Relaxed structures: Y8C2BiSb3

In Y8C2BiSb3, every Sb atom was replaced by P, As or Pb. Each began in the structure of Y8C2BiSb3, and the atoms and the lattice relaxed within its symmetry.

Y8C2BiSb3 (Amm2), relaxed in r2SCAN+SOC:
{"group": "Amm2", "cell": {"a": 6.784, "b": 6.784, "c": 15.778}, "sites": [["Bi", "2b", 0.5, 0, 0.8564], ["C", "2a", 0, 0, 0.9998], ["C", "2b", 0.5, 0, 0.4994], ["Sb", "2a", 0, 0, 0.358], ["Sb", "2a", 0, 0, 0.6427], ["Sb", "2b", 0.5, 0, 0.1414], ["Y", "2a", 0, 0, 0.1583], ["Y", "2a", 0, 0, 0.8426], ["Y", "2b", 0.5, 0, 0.3422], ["Y", "2b", 0.5, 0, 0.6559], ["Y", "8f", 0.2474, 0.2477, 0.5008]]}

Y8C2BiP3 (Amm2), unstable to distortion according to a learned potential, relaxed in PBEsol:
{"group": "Amm2", "cell": {"a": 6.562, "b": 6.553, "c": 14.742}, "sites": [["Bi", "2b", 0.5, 0, 0.1404], ["C", "2a", 0, 0, 0.0003], ["C", "2b", 0.5, 0, 0.5063], ["P", "2a", 0, 0, 0.3623], ["P", "2a", 0, 0, 0.6352], ["P", "2b", 0.5, 0, 0.8663], ["Y", "2a", 0, 0, 0.1678], ["Y", "2a", 0, 0, 0.829], ["Y", "2b", 0.5, 0, 0.3409], ["Y", "2b", 0.5, 0, 0.6699], ["Y", "8f", 0.2423, 0.2434, 0.4954]]}

Y8C2BiP3 (Amm2), unstable to distortion according to a learned potential, relaxed in r2SCAN+SOC:
{"group": "Amm2", "cell": {"a": 6.638, "b": 6.628, "c": 14.879}, "sites": [["Bi", "2b", 0.5, 0, 0.141], ["C", "2a", 0, 0, 0.9994], ["C", "2b", 0.5, 0, 0.5053], ["P", "2a", 0, 0, 0.3626], ["P", "2a", 0, 0, 0.6356], ["P", "2b", 0.5, 0, 0.8654], ["Y", "2a", 0, 0, 0.1678], ["Y", "2a", 0, 0, 0.8294], ["Y", "2b", 0.5, 0, 0.3411], ["Y", "2b", 0.5, 0, 0.6693], ["Y", "8f", 0.2426, 0.2438, 0.4958]]}

Y8C2BiAs3 (Amm2), unstable to distortion according to a learned potential, relaxed in PBEsol:
{"group": "Amm2", "cell": {"a": 6.612, "b": 6.608, "c": 14.99}, "sites": [["As", "2a", 0, 0, 0.3605], ["As", "2a", 0, 0, 0.6371], ["As", "2b", 0.5, 0, 0.864], ["Bi", "2b", 0.5, 0, 0.1416], ["C", "2a", 0, 0, 0.9988], ["C", "2b", 0.5, 0, 0.5044], ["Y", "2a", 0, 0, 0.1644], ["Y", "2a", 0, 0, 0.8331], ["Y", "2b", 0.5, 0, 0.3418], ["Y", "2b", 0.5, 0, 0.6662], ["Y", "8f", 0.2441, 0.2449, 0.497]]}

Y8C2BiAs3 (Amm2), unstable to distortion according to a learned potential, relaxed in r2SCAN+SOC:
{"group": "Amm2", "cell": {"a": 6.685, "b": 6.681, "c": 15.126}, "sites": [["As", "2a", 0, 0, 0.3627], ["As", "2a", 0, 0, 0.6393], ["As", "2b", 0.5, 0, 0.1367], ["Bi", "2b", 0.5, 0, 0.8579], ["C", "2a", 0, 0, 0.0015], ["C", "2b", 0.5, 0, 0.4963], ["Y", "2a", 0, 0, 0.1667], ["Y", "2a", 0, 0, 0.8355], ["Y", "2b", 0.5, 0, 0.3342], ["Y", "2b", 0.5, 0, 0.658], ["Y", "8f", 0.2444, 0.2453, 0.5028]]}

Y8C2BiPb3 (Amm2), relaxed in PBEsol:
{"group": "Amm2", "cell": {"a": 6.752, "b": 6.752, "c": 15.828}, "sites": [["Bi", "2b", 0.5, 0, 0.857], ["C", "2a", 0, 0, 0.9985], ["C", "2b", 0.5, 0, 0.4987], ["Pb", "2a", 0, 0, 0.3574], ["Pb", "2a", 0, 0, 0.6433], ["Pb", "2b", 0.5, 0, 0.1423], ["Y", "2a", 0, 0, 0.1586], ["Y", "2a", 0, 0, 0.8425], ["Y", "2b", 0.5, 0, 0.3422], ["Y", "2b", 0.5, 0, 0.6563], ["Y", "8f", 0.2488, 0.249, 0.5008]]}

Y8C2BiPb3 (Amm2), relaxed in r2SCAN+SOC:
{"group": "Amm2", "cell": {"a": 6.816, "b": 6.815, "c": 15.957}, "sites": [["Bi", "2b", 0.5, 0, 0.857], ["C", "2a", 0, 0, 0.9979], ["C", "2b", 0.5, 0, 0.4984], ["Pb", "2a", 0, 0, 0.3577], ["Pb", "2a", 0, 0, 0.6431], ["Pb", "2b", 0.5, 0, 0.1419], ["Y", "2a", 0, 0, 0.1596], ["Y", "2a", 0, 0, 0.8422], ["Y", "2b", 0.5, 0, 0.3418], ["Y", "2b", 0.5, 0, 0.6565], ["Y", "8f", 0.2483, 0.2487, 0.501]]}

Y8C2BiAs3 (Amm2), held on the lattice of Y8C2BiSb3, relaxed in r2SCAN:
{"group": "Amm2", "cell": {"a": 6.786, "b": 6.786, "c": 15.78}, "sites": [["As", "2a", 0, 0, 0.3635], ["As", "2a", 0, 0, 0.6382], ["As", "2b", 0.5, 0, 0.1362], ["Bi", "2b", 0.5, 0, 0.8565], ["C", "2a", 0, 0, 0.0021], ["C", "2b", 0.5, 0, 0.4974], ["Y", "2a", 0, 0, 0.1625], ["Y", "2a", 0, 0, 0.8393], ["Y", "2b", 0.5, 0, 0.3391], ["Y", "2b", 0.5, 0, 0.6553], ["Y", "8f", 0.2447, 0.2456, 0.5025]]}

Y8C2BiAs3 (Amm2), held on the lattice of Y8C2BiSb3, relaxed in PBEsol:
{"group": "Amm2", "cell": {"a": 6.705, "b": 6.706, "c": 15.612}, "sites": [["As", "2a", 0, 0, 0.3637], ["As", "2a", 0, 0, 0.6385], ["As", "2b", 0.5, 0, 0.1358], ["Bi", "2b", 0.5, 0, 0.8569], ["C", "2a", 0, 0, 0.0017], ["C", "2b", 0.5, 0, 0.497], ["Y", "2a", 0, 0, 0.1633], ["Y", "2a", 0, 0, 0.8387], ["Y", "2b", 0.5, 0, 0.3381], ["Y", "2b", 0.5, 0, 0.6559], ["Y", "8f", 0.2447, 0.2455, 0.5026]]}

Y8C2BiAs3 (Amm2), held on the lattice of Y8C2BiSb3, relaxed in r2SCAN+SOC:
{"group": "Amm2", "cell": {"a": 6.784, "b": 6.784, "c": 15.778}, "sites": [["As", "2a", 0, 0, 0.3635], ["As", "2a", 0, 0, 0.6381], ["As", "2b", 0.5, 0, 0.1362], ["Bi", "2b", 0.5, 0, 0.8564], ["C", "2a", 0, 0, 0.0017], ["C", "2b", 0.5, 0, 0.4975], ["Y", "2a", 0, 0, 0.1628], ["Y", "2a", 0, 0, 0.8392], ["Y", "2b", 0.5, 0, 0.3389], ["Y", "2b", 0.5, 0, 0.6555], ["Y", "8f", 0.2449, 0.2459, 0.5026]]}
